Relaxed structures from a DFT study of interstitial Ti in Y3Al5O12 (Ia-3d)

They can include metastable forms and reference structures, such as a clean host or a free molecule. Learned potentials proposed many of the starting structures, and made any amorphous part.

A periodic cell (Al20O48TiY12, charge -2), relaxed in r2SCAN:
81
Lattice="6.0052 6.0052 -6.0052 6.0052 6.0052 6.0052 6.0052 -6.0052 -6.0052" pbc="T T T"
O 11.657 0.634 -10.205
Al 10.455 0.025 -9.071
Al 14.947 2.999 -8.968
O 13.179 2.442 -8.631
O 9.339 1.234 -8.465
Al 11.967 3.106 -7.547
O 8.372 3.351 -7.161
O 7.67 -0.345 -6.698
O 11.187 1.906 -6.556
O 6.649 -4.355 -6.519
O 12.653 4.193 -6.35
Al 11.539 0.173 -6.246
Al 8.81 -1.512 -6.07
Y 8.83 1.533 -5.985
Al 9.052 4.484 -5.982
Y 15.004 4.513 -6.004
Al 12.037 6.001 -5.982
Al 17.918 5.945 -5.913
O 6.521 1.766 -5.652
O 9.952 -0.334 -5.538
O 7.819 5.645 -5.502
O 13.767 6.391 -5.375
O 8.299 -2.634 -4.809
O 14.493 2.605 -4.75
O 9.638 3.326 -4.819
Y 5.977 -3.042 -4.53
Y 12.067 2.844 -4.507
Al 5.984 2.967 -4.483
O 6.41 -0.611 -4.226
O 11.647 5.418 -4.232
O 8.633 1.181 -3.714
O 15.351 4.801 -3.616
O 9.317 7.211 -3.574
O 12.721 1.01 -3.411
O 7.25 3.573 -3.444
Y 10.705 -0.136 -3.26
O 4.809 2.385 -3.34
O 13.193 8.388 -3.299
Al 9.036 2.915 -3.09
Al 10.495 6.013 -3.066
Y 4.518 0.019 -2.988
Al 7.56 -0.012 -3.004
Y 7.503 5.947 -2.963
Y 13.469 6.006 -3.014
Al 14.95 9.047 -2.957
Al 3.046 3.022 -2.943
O 4.758 -2.334 -2.695
O 10.77 2.43 -2.671
O 13.266 3.625 -2.632
O 9.407 4.739 -2.582
O 8.668 -1.221 -2.385
O 2.894 1.302 -2.091
O 6.406 0.556 -1.779
O 5.544 5.39 -1.849
O 11.54 6.573 -1.78
Al 12.045 2.916 -1.584
Y 6.12 2.972 -1.493
Y 11.921 9.004 -1.502
O 8.475 2.463 -1.356
O 3.626 3.456 -1.182
O 9.59 8.635 -1.182
O 7.894 6.348 -0.707
O 4.288 -0.417 -0.551
O 10.193 0.378 -0.401
O 11.51 4.136 -0.41
Y 9.186 4.44 -0.38
Al 8.966 1.526 0.038
Al 11.98 5.975 -0.002
Al 9.047 7.473 0.024
Y 3.183 1.559 0.127
O 7.047 3.924 0.229
O 5.427 1.837 0.426
O 11.333 10.191 0.482
O 10.235 6.304 0.645
O 9.544 2.739 1.216
Ti 7.33 5.517 1.344
Al 6.056 3.168 1.542
O 4.668 3.46 2.631
O 8.508 4.952 2.893
Al 7.543 6.213 3.872
O 6.195 5.244 4.422

A periodic cell (Al20O48TiY12, charge -1, atomic moments summing to 0.9 μB), relaxed in r2SCAN:
81
Lattice="6.0052 6.0052 -6.0052 6.0052 6.0052 6.0052 6.0052 -6.0052 -6.0052" pbc="T T T"
O 11.622 0.6 -10.231
Al 10.498 -0.053 -9.041
Al 8.917 -3.043 -8.87
O 13.262 2.401 -8.598
O 9.38 1.183 -8.486
Al 12 2.997 -7.512
O 8.581 3.401 -7.432
O 7.787 -0.384 -6.616
O 6.591 -4.194 -6.361
O 11.402 1.773 -6.406
O 12.611 4.205 -6.385
Al 8.985 -1.48 -5.962
Al 11.926 -0.036 -6.031
Y 8.952 1.574 -6.042
Al 8.886 4.407 -5.964
Y 14.996 4.544 -6.044
Al 11.998 5.987 -6.002
O 6.544 1.702 -5.702
O 10.189 -0.352 -5.361
O 13.804 6.387 -5.398
O 7.776 5.742 -5.344
O 8.391 -2.631 -4.759
O 14.427 2.585 -4.776
Al 6.878 3.348 -4.843
O 9.832 3.434 -4.734
Y 6.05 -2.986 -4.5
Y 12.007 2.994 -4.517
O 12.37 0.588 -4.26
O 6.337 -0.589 -4.229
O 11.676 5.43 -4.229
O 8.604 1.276 -3.608
O 15.393 4.702 -3.609
O 9.4 7.24 -3.581
O 13.253 8.395 -3.474
O 7.343 3.762 -3.204
O 4.601 2.189 -3.093
Al 7.489 0.026 -3.032
Y 10.495 0.016 -3.018
Al 9.098 3.044 -2.969
Y 7.503 6.044 -2.995
Al 10.542 6.022 -3.019
Y 13.528 6.003 -3.018
Y 4.465 -0.076 -2.881
O 4.843 -2.418 -2.695
O 10.814 2.361 -2.605
O 13.196 3.609 -2.622
O 8.637 -1.198 -2.439
O 2.512 1.169 -2.317
O 9.457 4.824 -2.347
O 6.388 0.556 -1.769
O 5.578 5.375 -1.797
O 11.675 6.601 -1.82
Y 5.983 2.986 -1.59
Y 12.164 9.059 -1.585
Al 12 3.002 -1.49
O 8.425 2.635 -1.21
O 3.543 3.388 -1.154
O 9.619 8.625 -1.158
O 7.694 6.3 -0.667
O 4.173 -0.42 -0.573
O 10.221 0.404 -0.628
O 11.402 4.219 -0.367
Al 12.021 5.962 -0.052
Al 8.801 7.458 -0.095
Al 11.996 0.054 -0.029
Y 3.024 1.48 0.017
Al 9.005 1.504 -0.009
Y 8.993 4.489 -0.015
O 5.379 1.767 0.333
O 6.562 4.199 0.329
O 11.425 10.27 0.272
O 10.155 6.41 0.537
Ti 10.67 8.445 0.959
O 9.655 2.637 1.171
Al 5.987 2.981 1.453
O 8.636 4.8 2.307
O 4.803 3.598 2.616
Al 9.06 2.964 2.903
Al 3.03 3.018 3.003
Al 7.486 5.979 2.955
O 6.374 5.423 4.191

A periodic cell (Al20O48TiY12, charge +3, atomic moments summing to 0.9 μB), relaxed in r2SCAN:
81
Lattice="6.0052 6.0052 -6.0052 6.0052 6.0052 6.0052 6.0052 -6.0052 -6.0052" pbc="T T T"
O 11.629 0.513 -10.206
O 13.114 2.297 -8.625
Ti 10.994 1.225 -8.425
O 9.212 1.326 -8.27
Al 12.132 3.186 -7.446
O 8.347 3.429 -7.17
O 7.777 -0.393 -6.573
O 11.462 1.774 -6.494
O 6.608 -4.179 -6.339
O 12.643 4.298 -6.279
Al 6.056 -5.932 -6.034
Al 9.03 -1.49 -6.007
Al 9.029 4.522 -5.974
Y 14.91 4.511 -6.017
Y 8.924 1.506 -5.913
Al 12 6.064 -5.938
O 6.64 1.741 -5.662
O 10.249 -0.329 -5.434
O 7.813 5.669 -5.375
O 13.783 6.429 -5.372
O 5.423 4.239 -5.343
O 8.421 -2.613 -4.755
O 14.351 2.598 -4.782
O 9.638 3.362 -4.771
Y 6.068 -2.878 -4.542
Al 6.151 2.84 -4.464
Y 11.993 3.012 -4.448
O 6.336 -0.597 -4.184
O 12.357 0.615 -4.17
O 11.658 5.414 -4.189
O 15.254 4.736 -3.673
Al 4.94 4.919 -3.672
O 8.611 1.213 -3.578
O 9.413 7.242 -3.566
O 4.819 2.589 -3.344
O 7.271 3.599 -3.348
O 13.174 8.462 -3.338
Y 4.478 0.038 -2.976
Al 7.481 0.004 -2.975
Y 10.478 -0.004 -2.96
Al 9.055 2.99 -2.952
Al 14.917 2.985 -2.973
Y 7.679 5.951 -3.017
Al 10.563 6.026 -2.971
Y 13.536 6.005 -2.984
O 4.797 -2.533 -2.575
O 10.791 2.358 -2.603
O 13.182 3.607 -2.614
O 8.558 -1.249 -2.372
O 2.633 1.229 -2.376
O 9.446 4.783 -2.377
O 5.601 5.348 -2
O 6.349 0.636 -1.773
O 11.663 6.645 -1.762
Al 11.982 3.01 -1.484
Y 11.995 9.015 -1.485
Y 6.065 2.947 -1.424
O 8.44 2.637 -1.173
O 3.598 3.377 -1.216
O 9.59 8.66 -1.192
O 4.239 -0.367 -0.598
O 7.775 6.342 -0.601
O 10.233 0.328 -0.544
O 11.376 4.235 -0.368
Y 3.031 1.529 0.016
Y 9.03 4.504 0.033
Al 11.996 5.991 -0.018
Al 8.99 7.5 0.013
Al 9.038 1.506 0.06
Al 6.051 5.985 0.119
O 5.374 1.811 0.414
O 6.592 4.228 0.38
O 10.228 6.405 0.637
O 9.62 2.641 1.294
Al 5.966 3.037 1.532
O 8.636 4.83 2.433
O 4.774 3.661 2.671
Al 3.036 3.01 3.01
Al 8.88 3.102 3.031
Al 7.488 6.026 3.051
O 6.359 5.399 4.269

A periodic cell (Al20O48TiY12, charge +4), relaxed in HSE06:
81
Lattice="6.0052 6.0052 -6.0052 6.0052 6.0052 6.0052 6.0052 -6.0052 -6.0052" pbc="T T T"
O 11.614 0.744 -10.173
Al 10.878 -0.788 -9.661
O 13.163 2.245 -8.627
O 9.407 1.355 -8.359
Ti 11.189 1.494 -8.208
Al 12.649 3.759 -7.867
O 8.386 3.395 -7.226
O 7.793 -0.351 -6.607
O 6.595 -4.188 -6.425
O 11.365 1.662 -6.426
O 12.655 4.275 -6.251
Al 9.016 -1.499 -6.03
Al 9.027 4.515 -6.017
Y 8.921 1.508 -5.924
Y 14.934 4.511 -5.935
Al 11.99 6.047 -5.925
O 6.607 1.818 -5.652
O 10.225 -0.374 -5.391
O 7.791 5.667 -5.408
O 13.798 6.428 -5.37
O 5.381 4.371 -5.239
O 8.407 -2.65 -4.794
O 14.369 2.594 -4.796
O 9.603 3.363 -4.795
Y 6.053 -2.912 -4.679
Y 11.993 3.001 -4.541
Al 6.079 2.919 -4.444
O 6.312 -0.584 -4.247
O 12.352 0.577 -4.17
O 11.681 5.405 -4.187
O 15.254 4.743 -3.658
O 8.644 1.19 -3.603
O 9.427 7.206 -3.6
O 4.8 2.45 -3.339
O 7.24 3.605 -3.318
O 13.172 8.448 -3.349
Al 7.437 0.083 -3.074
Y 7.682 5.933 -3.056
Al 9.072 8.935 -3.054
Y 10.508 0.012 -3.009
Y 4.453 0.109 -3.05
Al 9.054 2.998 -2.977
Al 14.924 2.975 -2.988
Al 10.575 6.004 -2.982
Y 13.546 6.019 -2.993
O 10.791 2.35 -2.669
O 13.187 3.615 -2.678
O 5.009 -2.513 -2.599
O 8.216 -1.378 -2.381
O 2.606 1.221 -2.378
O 9.44 4.782 -2.391
O 5.593 5.519 -2.014
O 6.335 0.582 -1.801
O 11.673 6.67 -1.789
Al 11.983 3.018 -1.57
Y 6.05 2.907 -1.453
Y 12.011 9.011 -1.506
O 8.433 2.626 -1.206
O 3.613 3.377 -1.235
O 9.585 8.705 -1.209
O 4.233 -0.362 -0.616
O 10.208 0.313 -0.59
O 7.758 6.331 -0.61
O 11.392 4.239 -0.435
Al 12.053 0.087 -0.066
Al 11.981 6.023 -0.053
Y 3.033 1.507 -0.034
Al 9.033 1.516 0.033
Y 9.025 4.511 -0.021
Al 8.969 7.506 -0.029
Al 6.037 5.931 0.125
O 6.578 4.193 0.343
O 5.373 1.797 0.393
O 10.209 6.399 0.572
O 9.613 2.688 1.246
Al 5.953 3.022 1.515
O 8.662 4.83 2.424
O 4.751 3.665 2.662
Al 8.876 3.093 2.968
Al 7.489 6.001 3.049
O 6.343 5.361 4.251

A periodic cell (Al20O48TiY12, charge +3, net moment 1 μB), relaxed in HSE06:
81
Lattice="6.0052 6.0052 -6.0052 6.0052 6.0052 6.0052 6.0052 -6.0052 -6.0052" pbc="T T T"
O 11.607 0.563 -10.241
Al 9.022 -2.984 -8.997
Al 10.454 -0.032 -9.029
O 13.203 2.371 -8.679
O 9.355 1.184 -8.416
Al 11.993 2.973 -7.524
O 8.376 3.276 -7.293
O 7.84 -0.383 -6.609
O 6.591 -4.251 -6.393
O 11.381 1.773 -6.361
O 12.675 4.165 -6.428
Al 8.882 4.448 -6.185
Al 9.036 -1.518 -6.014
Al 6.103 -0.029 -5.988
Y 9.026 1.444 -6.013
Y 15.028 4.49 -6.015
O 6.67 1.784 -5.604
O 13.852 6.337 -5.461
O 10.224 -0.395 -5.362
O 7.907 5.627 -5.293
O 8.408 -2.676 -4.836
O 14.378 2.661 -4.75
O 9.555 3.5 -4.775
Y 5.975 -3.019 -4.534
Y 12.098 2.911 -4.509
Al 6.024 2.989 -4.497
O 11.798 5.265 -4.326
O 6.371 -0.625 -4.229
O 12.405 0.575 -4.212
Ti 10.027 5.418 -4.223
O 8.664 1.164 -3.615
O 15.353 4.768 -3.645
O 9.397 7.194 -3.516
O 4.788 2.364 -3.399
O 13.238 8.376 -3.422
O 7.233 3.601 -3.333
Al 8.961 -2.978 -3.081
Al 15.024 8.941 -3.06
Y 4.532 -0.026 -3.042
Al 7.524 -0.05 -3.022
Y 10.541 -0.045 -3
Al 8.959 2.88 -2.98
Y 13.484 5.987 -3.002
Y 7.338 6.022 -2.948
O 10.771 2.432 -2.679
O 4.774 -2.405 -2.639
O 13.238 3.568 -2.613
O 8.658 -1.267 -2.4
O 2.676 1.177 -2.406
O 9.413 5.01 -2.348
Al 10.075 6.675 -1.913
O 6.372 0.565 -1.828
O 5.572 5.381 -1.786
O 11.769 6.679 -1.733
Y 5.981 2.971 -1.501
Al 11.986 3.004 -1.514
Y 12.116 9.019 -1.509
O 8.422 2.627 -1.222
O 3.634 3.366 -1.231
O 9.588 8.342 -1.237
O 10.234 0.328 -0.659
O 7.745 6.347 -0.599
O 4.203 -0.42 -0.456
O 11.419 4.215 -0.37
Al 6.133 -0.029 -0.095
Y 2.93 1.537 -0.134
Al 11.972 -0.007 -0.008
Al 9.047 1.472 -0.033
Al 5.957 5.955 0.013
Y 8.947 4.428 0.058
Al 8.861 7.465 0.161
O 11.427 10.195 0.343
O 5.394 1.716 0.355
O 6.574 4.173 0.36
O 10.188 6.34 0.408
O 9.639 2.593 1.19
Al 5.976 2.943 1.496
O 8.67 4.781 2.367
O 4.785 3.548 2.678
Al 7.532 5.977 2.998
O 6.451 5.373 4.249

A periodic cell (Al20O48TiY12, charge +2, net moment 2 μB), relaxed in HSE06:
81
Lattice="6.0052 6.0052 -6.0052 6.0052 6.0052 6.0052 6.0052 -6.0052 -6.0052" pbc="T T T"
O 11.61 0.558 -10.241
Al 10.462 -0.032 -9.024
O 13.194 2.373 -8.679
O 9.358 1.182 -8.422
Al 11.988 2.961 -7.527
O 8.365 3.269 -7.305
O 7.837 -0.382 -6.595
O 12.702 4.155 -6.464
O 6.585 -4.247 -6.394
O 11.368 1.781 -6.353
Al 8.888 4.446 -6.204
Al 9.034 -1.521 -6.014
Al 6.097 -0.025 -5.969
Al 11.965 -0.039 -5.987
Y 9.026 1.456 -6.011
Y 15.033 4.489 -6.013
Al 17.996 5.99 -6.012
O 6.672 1.784 -5.592
O 13.879 6.342 -5.477
O 10.222 -0.396 -5.364
O 7.85 5.618 -5.364
O 8.399 -2.669 -4.835
O 14.385 2.665 -4.75
O 9.534 3.478 -4.8
Y 5.978 -3.028 -4.526
Al 6.021 2.99 -4.494
Y 12.087 2.97 -4.51
O 11.877 5.242 -4.349
Ti 9.966 5.471 -4.303
O 6.373 -0.623 -4.208
O 12.392 0.58 -4.204
O 8.666 1.173 -3.608
O 15.361 4.763 -3.636
O 9.345 7.232 -3.503
O 4.795 2.364 -3.386
O 13.232 8.37 -3.427
O 7.229 3.608 -3.334
Al 8.951 -2.98 -3.077
Al 15.017 8.933 -3.067
Y 4.53 -0.045 -3
Al 7.53 -0.041 -3.008
Y 10.542 -0.034 -3.001
Al 8.97 2.913 -2.988
Al 3.018 3.015 -2.988
Y 7.375 6 -2.952
Y 13.464 5.968 -3.014
O 10.77 2.446 -2.673
O 4.768 -2.423 -2.645
O 13.249 3.559 -2.596
O 8.667 -1.264 -2.401
O 2.671 1.178 -2.41
O 9.381 5.017 -2.248
Al 10.089 6.654 -1.961
O 6.388 0.574 -1.81
O 5.58 5.383 -1.781
O 11.774 6.687 -1.715
Y 5.987 2.962 -1.494
Al 11.988 3.011 -1.51
Y 12.112 9.012 -1.506
O 8.424 2.628 -1.228
O 3.641 3.361 -1.225
O 9.605 8.331 -1.233
O 10.25 0.33 -0.665
O 4.211 -0.438 -0.554
O 7.727 6.364 -0.561
O 11.433 4.217 -0.355
Al 6.144 -0.053 -0.069
Y 2.932 1.523 -0.124
Al 9.062 1.478 -0.047
Y 8.951 4.446 0.039
Al 8.878 7.463 0.165
O 11.413 10.185 0.342
O 5.382 1.703 0.367
O 6.568 4.167 0.364
O 10.197 6.34 0.456
O 9.641 2.601 1.18
Al 5.969 2.937 1.497
O 8.664 4.775 2.374
O 4.784 3.547 2.678
Al 7.528 5.977 2.992
O 6.441 5.366 4.234

A periodic cell (Al20O48TiY12, charge +1, net moment 3 μB), relaxed in HSE06:
81
Lattice="6.0052 6.0052 -6.0052 6.0052 6.0052 6.0052 6.0052 -6.0052 -6.0052" pbc="T T T"
O 11.707 0.499 -10.194
Al 10.515 -0.009 -8.993
O 13.197 2.505 -8.704
O 9.382 1.215 -8.406
Al 11.996 3.013 -7.512
O 8.376 3.37 -7.201
O 7.795 -0.371 -6.609
O 11.409 1.79 -6.378
O 12.645 4.199 -6.372
O 6.505 -4.186 -6.311
Al 9.019 -1.505 -6.022
Al 11.974 -0.003 -5.966
Y 9.006 1.502 -6.002
Al 9.025 4.509 -6.016
Y 15.006 4.505 -5.998
Al 12.052 5.968 -6.01
O 6.615 1.79 -5.647
O 7.824 5.7 -5.507
O 10.204 -0.366 -5.373
O 13.8 6.366 -5.398
O 8.509 -2.696 -4.821
O 14.407 2.645 -4.792
O 9.612 3.376 -4.792
Y 5.729 -2.722 -4.505
Al 6.009 2.993 -4.513
Y 12.015 3 -4.504
O 6.373 -0.556 -4.23
O 12.37 0.608 -4.217
O 11.639 5.404 -4.217
O 8.651 1.215 -3.611
O 15.381 4.811 -3.637
O 9.314 7.191 -3.501
O 4.801 2.401 -3.376
O 7.233 3.562 -3.369
O 13.225 8.401 -3.362
Y 4.505 0.034 -3.038
Al 7.517 0.012 -3.005
Y 10.51 0.01 -3.011
Al 9.047 2.963 -2.999
Al 15.019 3.042 -3.044
Al 10.506 5.99 -2.993
Y 13.513 6.01 -3.007
Al 14.974 9.013 -2.965
Y 7.508 5.729 -2.727
O 4.728 -2.362 -2.573
O 10.817 2.37 -2.637
O 13.226 3.606 -2.631
O 8.657 -1.194 -2.409
O 2.638 1.227 -2.445
O 9.439 4.727 -2.362
O 6.379 0.603 -1.797
O 11.645 6.64 -1.808
O 5.577 5.366 -1.725
Y 6.042 2.969 -1.502
Al 12.002 3.019 -1.497
Y 12.02 9.001 -1.502
O 3.644 3.434 -1.28
O 8.407 2.631 -1.207
O 9.603 8.657 -1.196
O 4.283 -0.429 -0.641
O 10.205 0.353 -0.594
O 7.783 6.372 -0.56
O 11.371 4.283 -0.431
Y 3.281 1.502 -0.28
Al 8.999 1.494 0.002
Y 8.976 4.505 0.035
Al 12.008 6.047 -0.039
Al 9.007 7.517 0.01
O 5.447 1.777 0.365
O 6.609 4.21 0.371
O 11.418 10.204 0.352
O 10.215 6.379 0.601
O 9.568 2.638 1.226
Ti 1.505 1.501 1.5
Al 6.017 3.001 1.509
O 8.636 4.799 2.4
O 4.811 3.598 2.649
Al 7.498 6.008 2.991
Al 3.056 3.056 3.055
O 6.359 5.412 4.198
Al 5.954 5.953 5.952

A periodic cell (Al20O48TiY12, net moment 2 μB), relaxed in HSE06:
81
Lattice="6.0052 6.0052 -6.0052 6.0052 6.0052 6.0052 6.0052 -6.0052 -6.0052" pbc="T T T"
O 11.707 0.473 -10.191
Al 10.516 -0.014 -8.991
O 13.2 2.531 -8.694
O 9.379 1.202 -8.391
Al 11.994 3.009 -7.507
O 8.361 3.36 -7.197
O 7.808 -0.368 -6.625
O 11.416 1.783 -6.371
O 12.644 4.194 -6.367
O 6.484 -4.189 -6.32
Al 17.959 5.957 -6.051
Al 9.023 -1.507 -6.024
Al 11.985 -0.015 -5.96
Y 9.01 1.501 -6.002
Al 9.019 4.502 -6.018
Y 15.003 4.509 -5.999
Al 12.042 5.964 -6.018
O 6.637 1.801 -5.653
O 7.817 5.697 -5.525
O 10.203 -0.364 -5.37
O 13.79 6.355 -5.402
O 8.532 -2.697 -4.824
O 14.401 2.653 -4.799
O 9.615 3.371 -4.796
Ti 7.492 -4.49 -4.501
Y 5.682 -2.669 -4.504
Al 6.011 2.992 -4.515
Y 12.016 3 -4.505
O 6.429 -0.53 -4.251
O 12.362 0.613 -4.211
O 11.644 5.402 -4.213
O 8.663 1.225 -3.607
O 15.378 4.812 -3.64
O 9.316 7.198 -3.48
O 4.803 2.417 -3.382
O 7.238 3.562 -3.373
O 13.215 8.379 -3.357
Y 4.499 -0.041 -3.097
Al 15.03 3.031 -3.05
Al 9.057 -2.943 -2.957
Al 7.523 0.028 -3
Y 10.507 0.012 -3.011
Al 9.053 2.972 -2.99
Al 10.513 5.998 -2.991
Y 13.514 6.006 -3.007
Al 14.966 9.004 -2.966
Y 7.523 5.728 -2.712
O 10.823 2.37 -2.641
O 13.232 3.599 -2.639
O 4.704 -2.384 -2.53
O 2.63 1.224 -2.46
O 8.662 -1.183 -2.41
O 9.454 4.727 -2.381
O 6.384 0.597 -1.793
O 11.655 6.655 -1.813
O 5.578 5.367 -1.72
Y 6.05 2.958 -1.502
Al 12.008 3.021 -1.501
Y 12.018 9.004 -1.502
O 3.641 3.433 -1.285
O 8.414 2.627 -1.209
O 9.599 8.678 -1.202
O 4.281 -0.443 -0.623
O 10.195 0.348 -0.593
O 11.395 4.308 -0.475
O 7.786 6.379 -0.547
Y 3.275 1.488 -0.296
Al 8.984 1.488 -0.002
Al 12.016 6.056 -0.04
Al 9.002 7.533 -0.004
Y 9.052 4.511 0.095
O 11.412 10.199 0.348
O 5.444 1.772 0.369
O 6.593 4.206 0.377
O 10.24 6.449 0.575
O 9.546 2.583 1.247
Al 6.017 2.999 1.51
O 8.567 4.775 2.424
O 4.815 3.603 2.653
Al 7.482 6.012 3.003
O 6.338 5.416 4.204

A periodic cell (Al20O48TiY12, charge -1, net moment 1 μB), relaxed in HSE06:
81
Lattice="6.0052 6.0052 -6.0052 6.0052 6.0052 6.0052 6.0052 -6.0052 -6.0052" pbc="T T T"
O 11.705 0.464 -10.199
Al 10.513 -0.006 -8.997
Al 15.058 3.05 -8.959
O 13.2 2.537 -8.696
O 9.373 1.21 -8.402
Al 11.997 3.011 -7.507
O 8.367 3.36 -7.196
O 7.8 -0.362 -6.616
O 11.4 1.795 -6.367
O 12.654 4.192 -6.365
O 6.477 -4.19 -6.319
Al 9.015 -1.501 -6.018
Al 11.973 -0.011 -5.956
Y 9.007 1.5 -6.005
Al 9.027 4.502 -6.018
Y 15.005 4.508 -6
Al 12.052 5.976 -6.018
O 6.629 1.795 -5.662
O 7.822 5.69 -5.556
O 10.193 -0.359 -5.357
O 13.802 6.353 -5.386
O 8.539 -2.691 -4.815
O 14.392 2.665 -4.797
O 9.62 3.367 -4.797
Y 5.712 -2.696 -4.505
Al 6.013 2.996 -4.53
Y 12.011 3.005 -4.503
Ti 7.53 7.484 -4.504
O 6.419 -0.533 -4.246
O 12.351 0.624 -4.211
O 11.647 5.398 -4.213
O 15.375 4.823 -3.652
O 8.665 1.213 -3.624
O 4.785 2.437 -3.429
O 7.251 3.542 -3.414
O 9.322 7.193 -3.448
O 13.219 8.386 -3.35
Al 15.027 3.042 -3.054
Y 4.506 0.025 -3.038
Al 7.532 0.015 -3.007
Y 10.509 0.01 -3.009
Al 9.042 2.962 -2.991
Al 10.512 5.989 -2.991
Y 13.514 6.008 -3.005
Al 14.973 9.017 -2.973
Y 7.506 5.69 -2.66
O 10.825 2.36 -2.643
O 13.221 3.616 -2.641
O 4.712 -2.392 -2.541
O 2.594 1.244 -2.483
O 8.671 -1.191 -2.409
O 9.478 4.706 -2.386
O 6.431 0.575 -1.78
O 11.655 6.649 -1.815
O 5.533 5.396 -1.7
Y 6.039 2.978 -1.502
Al 12.005 3.018 -1.502
Y 12.02 9.001 -1.503
O 3.613 3.475 -1.302
O 8.439 2.578 -1.222
O 9.601 8.675 -1.19
O 4.301 -0.465 -0.618
O 10.203 0.338 -0.593
O 11.403 4.3 -0.464
O 7.765 6.417 -0.521
Y 3.305 1.505 -0.34
Al 9 1.479 0.005
Y 8.982 4.504 0.031
Al 12.002 6.05 -0.034
Al 9.007 7.534 0.015
O 11.42 10.203 0.333
O 5.46 1.761 0.405
O 6.572 4.226 0.427
O 10.234 6.431 0.571
O 9.55 2.594 1.241
Al 6.011 2.995 1.524
O 8.584 4.78 2.428
O 4.81 3.595 2.668
Al 7.482 6.008 2.986
O 6.342 5.413 4.192
Al 5.961 5.961 5.956

A periodic cell (Al20O48TiY12, charge -2), relaxed in HSE06:
81
Lattice="6.0052 6.0052 -6.0052 6.0052 6.0052 6.0052 6.0052 -6.0052 -6.0052" pbc="T T T"
O 11.688 0.461 -10.21
Al 10.51 -0.006 -9.001
O 13.216 2.531 -8.678
O 9.366 1.207 -8.398
Al 12.004 3.008 -7.505
O 8.36 3.357 -7.192
O 7.803 -0.355 -6.618
O 11.401 1.797 -6.36
O 12.661 4.189 -6.36
O 6.473 -4.201 -6.339
Al 9.017 -1.497 -6.017
Al 11.981 -0.013 -5.963
Y 9.009 1.502 -6.007
Al 9.019 4.502 -6.013
Y 15.006 4.507 -6
Al 12.051 5.977 -6.018
O 6.631 1.797 -5.672
O 7.807 5.674 -5.539
O 10.193 -0.352 -5.354
O 13.805 6.342 -5.382
O 8.545 -2.671 -4.806
O 14.389 2.672 -4.8
O 9.62 3.359 -4.799
Y 5.703 -2.7 -4.503
Al 6.012 2.993 -4.536
Y 12.009 3.006 -4.505
O 6.429 -0.513 -4.248
O 12.342 0.624 -4.209
O 11.654 5.395 -4.209
O 15.368 4.822 -3.655
O 8.674 1.209 -3.625
O 9.336 7.205 -3.458
O 4.778 2.441 -3.444
O 7.25 3.52 -3.423
O 13.219 8.385 -3.338
Y 4.505 0.015 -3.027
Al 7.537 0.014 -3.007
Y 10.509 0.009 -3.008
Al 9.036 2.966 -2.989
Al 15.028 3.035 -3.049
Al 10.512 5.994 -2.993
Y 13.514 6.006 -3.002
Al 9.049 9.048 -2.96
Al 14.975 9.02 -2.974
Y 7.504 5.703 -2.681
O 10.825 2.355 -2.65
O 13.218 3.616 -2.649
O 4.702 -2.405 -2.515
O 2.582 1.246 -2.499
O 8.677 -1.191 -2.405
O 9.495 4.701 -2.399
O 6.446 0.567 -1.773
O 11.659 6.655 -1.817
O 5.516 5.407 -1.695
Y 6.024 2.982 -1.504
Al 12.004 3.016 -1.506
Y 12.018 9.002 -1.502
O 3.604 3.496 -1.311
O 8.442 2.57 -1.227
O 9.607 8.679 -1.19
O 4.309 -0.489 -0.603
O 10.199 0.334 -0.598
O 11.411 4.31 -0.487
O 7.765 6.426 -0.506
Y 3.321 1.504 -0.336
Al 8.995 1.474 0.004
Y 8.997 4.508 0.026
Al 12 6.047 -0.029
Al 9.006 7.539 0.013
O 11.412 10.199 0.328
O 5.49 1.759 0.42
O 6.57 4.23 0.435
O 10.24 6.448 0.565
O 9.523 2.582 1.245
Ti 1.522 1.501 1.482
Al 6.019 2.998 1.531
O 8.567 4.775 2.436
O 4.815 3.601 2.671
Al 7.476 6.009 2.988
O 6.337 5.41 4.195
Al 5.964 5.965 5.966
